Relaxed structures: HfSnS4

In HfSnS4, one S atom in 16 (next to 3 Hf) was replaced by N, As or Se. All runs used one cell of 24 atoms, in which the atoms and the lattice relaxed.

N substituting for S (next to 3 Hf) in HfSnS4 (P-3m1), 1 in 16, spin-polarized, relaxed in PBE+D3(BJ) (VASP):
{"group": "P3m1", "cell": {"a": 7.235, "c": 11.307}, "sites": [["Hf", "1c", "2/3", "1/3", 0.498], ["Hf", "3d", 0.1538, 0.3077, 0.4931], ["N", "1a", 0, 0, 0.4285], ["S", "1a", 0, 0, 0.8661], ["S", "1b", "1/3", "2/3", 0.1299], ["S", "1b", "1/3", "2/3", 0.6164], ["S", "3d", 0.0002, 0.5001, 0.8661], ["S", "3d", 0.3322, 0.1661, 0.1306], ["S", "3d", 0.3407, 0.1703, 0.6288], ["S", "3d", 0.5, 0.0001, 0.3709], ["Sn", "1c", "2/3", "1/3", 0.9987], ["Sn", "3d", 0.1666, 0.3332, 0.998]]}

As substituting for S (next to 3 Hf) in HfSnS4 (P-3m1), 1 in 16, spin-polarized, relaxed in PBE+D3(BJ) (VASP):
{"group": "P3m1", "cell": {"a": 7.283, "c": 11.344}, "sites": [["As", "1a", 0, 0, 0.3541], ["Hf", "1c", "2/3", "1/3", 0.4988], ["Hf", "3d", 0.1674, 0.3349, 0.4995], ["S", "1a", 0, 0, 0.8717], ["S", "1b", "1/3", "2/3", 0.1327], ["S", "1b", "1/3", "2/3", 0.6265], ["S", "3d", 0.0005, 0.5002, 0.871], ["S", "3d", 0.3327, 0.1664, 0.1338], ["S", "3d", 0.3328, 0.1664, 0.6254], ["S", "3d", 0.5006, 0.0011, 0.3729], ["Sn", "1c", "2/3", "1/3", 0.0016], ["Sn", "3d", 0.1667, 0.3333, 0.0023]]}
